Relaxed structures: AlBN2

In AlBN2, every Al atom was replaced by Sc or In. Each began in the structure of AlBN2, and the atoms and the lattice relaxed within its symmetry.

ScBN2 (C2/m), held on the lattice of AlBN2, relaxed in rev-vdW-DF2 (VASP):
{"group": "C2/m", "cell": {"a": 13.282, "b": 2.757, "c": 5.013, "beta": 108.2}, "sites": [["B", "4i", 0.156, 0, 0.2495], ["N", "4i", 0.074, 0, 0.3791], ["N", "4i", 0.202, 0.5, 0.1929], ["Sc", "4i", 0.1272, 0.5, 0.6858]]}
